Relaxed structures: IrAl2

A uniaxial stress strained IrAl2 along [111]. Positive strain is tensile. The atoms and the rest of the lattice relaxed, so that the only stress is the imposed one.

IrAl2 (Fm-3m), relaxed in r2SCAN-L (VASP):
{"group": "Fm-3m", "cell": {"a": 5.858}, "sites": [["Al", "8c", 0.25, 0.25, 0.25], ["Ir", "4a", 0, 0, 0]]}

IrAl2 (Fm-3m), -2% uniaxial strain along [111], relaxed in r2SCAN (VASP):
{"group": "R-3m", "cell": {"a": 4.165, "c": 9.931}, "sites": [["Al", "6c", 0, 0, 0.2526], ["Ir", "3a", 0, 0, 0]]}

IrAl2 (Fm-3m), -2% uniaxial strain along [111], relaxed in PBEsol (GPAW):
{"group": "R-3m", "cell": {"a": 4.167, "c": 9.934}, "sites": [["Al", "6c", 0, 0, 0.2527], ["Ir", "3a", 0, 0, 0]]}

IrAl2 (Fm-3m), -2% uniaxial strain along [111], relaxed in r2SCAN-L (VASP):
{"group": "R-3m", "cell": {"a": 4.171, "c": 9.944}, "sites": [["Al", "6c", 0, 0, 0.2527], ["Ir", "3a", 0, 0, 0]]}

IrAl2 (Fm-3m), -2% uniaxial strain along [111], relaxed in SCAN (VASP):
{"group": "R-3m", "cell": {"a": 4.14, "c": 9.874}, "sites": [["Al", "6c", 0, 0, 0.2524], ["Ir", "3a", 0, 0, 0]]}

IrAl2 (Fm-3m), -2% uniaxial strain along [111], relaxed in LDA (SIESTA):
{"group": "R-3m", "cell": {"a": 4.142, "c": 9.872}, "sites": [["Al", "6c", 0, 0, 0.2527], ["Ir", "3a", 0, 0, 0]]}

IrAl2 (Fm-3m), -1% uniaxial strain along [111], relaxed in r2SCAN (VASP):
{"group": "R-3m", "cell": {"a": 4.151, "c": 10.032}, "sites": [["Al", "6c", 0, 0, 0.2513], ["Ir", "3a", 0, 0, 0]]}

IrAl2 (Fm-3m), -1% uniaxial strain along [111], relaxed in PBEsol (GPAW):
{"group": "R-3m", "cell": {"a": 4.153, "c": 10.035}, "sites": [["Al", "6c", 0, 0, 0.2513], ["Ir", "3a", 0, 0, 0]]}

IrAl2 (Fm-3m), -1% uniaxial strain along [111], relaxed in r2SCAN-L (VASP):
{"group": "R-3m", "cell": {"a": 4.157, "c": 10.045}, "sites": [["Al", "6c", 0, 0, 0.2513], ["Ir", "3a", 0, 0, 0]]}

IrAl2 (Fm-3m), -1% uniaxial strain along [111], relaxed in SCAN (VASP):
{"group": "R-3m", "cell": {"a": 4.127, "c": 9.974}, "sites": [["Al", "6c", 0, 0, 0.2511], ["Ir", "3a", 0, 0, 0]]}

IrAl2 (Fm-3m), -1% uniaxial strain along [111], relaxed in LDA (SIESTA):
{"group": "R-3m", "cell": {"a": 4.127, "c": 9.973}, "sites": [["Al", "6c", 0, 0, 0.2514], ["Ir", "3a", 0, 0, 0]]}

IrAl2 (Fm-3m), +1% uniaxial strain along [111], relaxed in r2SCAN (VASP):
{"group": "R-3m", "cell": {"a": 4.123, "c": 10.235}, "sites": [["Al", "6c", 0, 0, 0.2488], ["Ir", "3a", 0, 0, 0]]}

IrAl2 (Fm-3m), +1% uniaxial strain along [111], relaxed in PBEsol (GPAW):
{"group": "R-3m", "cell": {"a": 4.124, "c": 10.238}, "sites": [["Al", "6c", 0, 0, 0.2487], ["Ir", "3a", 0, 0, 0]]}

IrAl2 (Fm-3m), +1% uniaxial strain along [111], relaxed in r2SCAN-L (VASP):
{"group": "R-3m", "cell": {"a": 4.127, "c": 10.248}, "sites": [["Al", "6c", 0, 0, 0.2485], ["Ir", "3a", 0, 0, 0]]}

IrAl2 (Fm-3m), +1% uniaxial strain along [111], relaxed in SCAN (VASP):
{"group": "R-3m", "cell": {"a": 4.1, "c": 10.176}, "sites": [["Al", "6c", 0, 0, 0.2489], ["Ir", "3a", 0, 0, 0]]}

IrAl2 (Fm-3m), +1% uniaxial strain along [111], relaxed in LDA (SIESTA):
{"group": "R-3m", "cell": {"a": 4.098, "c": 10.175}, "sites": [["Al", "6c", 0, 0, 0.2487], ["Ir", "3a", 0, 0, 0]]}

IrAl2 (Fm-3m), +2% uniaxial strain along [111], relaxed in r2SCAN (VASP):
{"group": "R-3m", "cell": {"a": 4.108, "c": 10.336}, "sites": [["Al", "6c", 0, 0, 0.2476], ["Ir", "3a", 0, 0, 0]]}

IrAl2 (Fm-3m), +2% uniaxial strain along [111], relaxed in PBEsol (GPAW):
{"group": "R-3m", "cell": {"a": 4.109, "c": 10.34}, "sites": [["Al", "6c", 0, 0, 0.2475], ["Ir", "3a", 0, 0, 0]]}

IrAl2 (Fm-3m), +2% uniaxial strain along [111], relaxed in r2SCAN-L (VASP):
{"group": "R-3m", "cell": {"a": 4.112, "c": 10.349}, "sites": [["Al", "6c", 0, 0, 0.2473], ["Ir", "3a", 0, 0, 0]]}

IrAl2 (Fm-3m), +2% uniaxial strain along [111], relaxed in SCAN (VASP):
{"group": "R-3m", "cell": {"a": 4.086, "c": 10.277}, "sites": [["Al", "6c", 0, 0, 0.2479], ["Ir", "3a", 0, 0, 0]]}

IrAl2 (Fm-3m), +2% uniaxial strain along [111], relaxed in LDA (SIESTA):
{"group": "R-3m", "cell": {"a": 4.084, "c": 10.275}, "sites": [["Al", "6c", 0, 0, 0.2475], ["Ir", "3a", 0, 0, 0]]}

IrAl2 (Fm-3m), +2% uniaxial strain along [111], other dimensions held, relaxed in r2SCAN (VASP):
{"group": "R-3m", "cell": {"a": 4.137, "c": 10.336}, "sites": [["Al", "6c", 0, 0, 0.2482], ["Ir", "3a", 0, 0, 0]]}

IrAl2 (Fm-3m), +2% uniaxial strain along [111], other dimensions held, relaxed in PBEsol (GPAW):
{"group": "R-3m", "cell": {"a": 4.138, "c": 10.34}, "sites": [["Al", "6c", 0, 0, 0.2482], ["Ir", "3a", 0, 0, 0]]}

IrAl2 (Fm-3m), +2% uniaxial strain along [111], other dimensions held, relaxed in r2SCAN-L (VASP):
{"group": "R-3m", "cell": {"a": 4.142, "c": 10.349}, "sites": [["Al", "6c", 0, 0, 0.248], ["Ir", "3a", 0, 0, 0]]}

IrAl2 (Fm-3m), +2% uniaxial strain along [111], other dimensions held, relaxed in SCAN (VASP):
{"group": "R-3m", "cell": {"a": 4.113, "c": 10.277}, "sites": [["Al", "6c", 0, 0, 0.2484], ["Ir", "3a", 0, 0, 0]]}

IrAl2 (Fm-3m), +2% uniaxial strain along [111], other dimensions held, relaxed in LDA (SIESTA):
{"group": "R-3m", "cell": {"a": 4.113, "c": 10.275}, "sites": [["Al", "6c", 0, 0, 0.2482], ["Ir", "3a", 0, 0, 0]]}
